Relaxed structures: Ga8P3As5

One point defect at a time was put into Ga8P3As5: P vacancy (site 2 of 2); P-on-As antisite (site 2 of 3). The perfect cell has 32 atoms. Its lattice was held, and the atoms relaxed.

A neutral P vacancy (site 2 of 2) in Ga8P3As5 (P2), 32-atom cell, relaxed in r2SCAN:
{"group": "C2", "cell": {"a": 15.786, "b": 11.174, "c": 8.834, "beta": 116.69}, "sites": [["As", "4c", 0.0539, 0.3886, 0.7564], ["As", "4c", 0.0594, 0.8605, 0.7661], ["As", "4c", 0.1245, 0.1241, 0.5041], ["As", "4c", 0.1298, 0.6267, 0.5015], ["As", "4c", 0.2472, 0.1238, 0.9967], ["Ga", "2b", 0, 0.2586, 0.5], ["Ga", "2b", 0, 0.7464, 0.5], ["Ga", "4c", 0.0637, 0.0002, 0.2454], ["Ga", "4c", 0.0732, 0.5253, 0.2244], ["Ga", "4c", 0.1209, 0.2527, 0.9998], ["Ga", "4c", 0.1223, 0.7278, 0.0318], ["Ga", "4c", 0.1847, 0.9882, 0.7553], ["Ga", "4c", 0.189, 0.4947, 0.7533], ["Ga", "4c", 0.246, 0.2588, 0.4949], ["P", "2a", 0, 0.1244, 0], ["P", "4c", 0.187, 0.3767, 0.2435], ["P", "4c", 0.1883, 0.8747, 0.2539]]}

A neutral P vacancy (site 2 of 2) in Ga8P3As5 (P2), 32-atom cell, relaxed in PBEsol:
{"group": "C2", "cell": {"a": 15.772, "b": 11.145, "c": 8.815, "beta": 116.61}, "sites": [["As", "4c", 0.0524, 0.3905, 0.7566], ["As", "4c", 0.0591, 0.8587, 0.7679], ["As", "4c", 0.1245, 0.1239, 0.5055], ["As", "4c", 0.1301, 0.6262, 0.5014], ["As", "4c", 0.2476, 0.1244, 0.9969], ["Ga", "2b", 0, 0.2597, 0.5], ["Ga", "2b", 0, 0.7459, 0.5], ["Ga", "4c", 0.0637, 0.0003, 0.2457], ["Ga", "4c", 0.0735, 0.5291, 0.2196], ["Ga", "4c", 0.1205, 0.7248, 0.0339], ["Ga", "4c", 0.1205, 0.2531, 0.9991], ["Ga", "4c", 0.1846, 0.9868, 0.7568], ["Ga", "4c", 0.189, 0.4939, 0.7538], ["Ga", "4c", 0.2457, 0.2593, 0.4946], ["P", "2a", 0, 0.1243, 0], ["P", "4c", 0.1865, 0.3771, 0.2428], ["P", "4c", 0.188, 0.8744, 0.2534]]}

A neutral P-on-As antisite (site 2 of 3) in Ga8P3As5 (P2), 32-atom cell, relaxed in r2SCAN:
32
Lattice="3.9572 0 -7.8984 -7.8932 -5.5869 0.0106 -7.8932 5.5869 0.0106" pbc="T T T"
Ga -2.006 -2.789 -7.851
As -7.888 1.397 -7.873
P -3.943 1.398 -7.878
Ga -2.007 2.78 -7.852
Ga -11.788 0.02 -5.953
P -9.887 -1.409 -5.911
As -5.887 -1.389 -5.919
P -1.994 -1.381 -5.924
Ga -7.936 -0.052 -5.905
Ga -0.031 -0.051 -5.931
Ga -3.9 0.056 -5.912
As -5.886 4.178 -5.918
As -0.043 1.395 -3.953
Ga -5.921 -2.817 -3.937
Ga -9.91 -2.738 -3.932
Ga -1.959 -2.697 -3.945
As -11.796 1.398 -3.93
As -7.911 1.395 -3.929
P -3.905 1.396 -3.944
Ga -5.864 2.729 -3.94
P -9.853 -1.405 -1.954
As -5.925 -1.384 -1.957
P -1.961 -1.383 -1.966
Ga -3.898 0 -2.01
As -5.926 4.174 -1.96
Ga -11.795 -0.041 -1.945
Ga -7.938 0.009 -1.913
Ga -0.034 0.01 -1.938
P -7.887 -4.186 0.002
Ga -9.818 -2.798 -0.023
As -3.941 1.395 -0.003
Ga -9.829 2.79 -0.029

A neutral P-on-As antisite (site 2 of 3) in Ga8P3As5 (P2), 32-atom cell, relaxed in PBEsol:
32
Lattice="3.9457 0 -7.8825 -7.8858 -5.5724 0.0028 -7.8858 5.5724 0.0028" pbc="T T T"
As -7.89 1.393 -7.868
P -3.948 1.396 -7.868
Ga -2.014 -2.781 -7.839
Ga -2.015 2.771 -7.84
Ga -11.78 0.021 -5.957
P -9.887 -1.406 -5.913
As -5.886 -1.384 -5.916
P -2 -1.375 -5.916
Ga -7.937 -0.056 -5.904
Ga -0.038 -0.054 -5.924
Ga -3.9 0.058 -5.906
As -5.884 4.167 -5.916
Ga -5.92 -2.812 -3.937
Ga -9.907 -2.727 -3.937
Ga -1.962 -2.685 -3.941
As -11.786 1.395 -3.935
As -7.909 1.392 -3.931
P -3.901 1.393 -3.941
As -0.052 1.391 -3.948
Ga -5.86 2.718 -3.94
P -9.846 -1.403 -1.96
As -5.922 -1.379 -1.96
P -1.959 -1.378 -1.965
Ga -11.784 -0.044 -1.954
Ga -3.894 -0.002 -2.014
As -5.923 4.162 -1.962
Ga -7.936 0.01 -1.915
Ga -0.037 0.01 -1.934
P -7.878 -4.176 -0.006
Ga -9.806 -2.792 -0.033
As -3.937 1.392 -0.009
Ga -9.819 2.783 -0.041
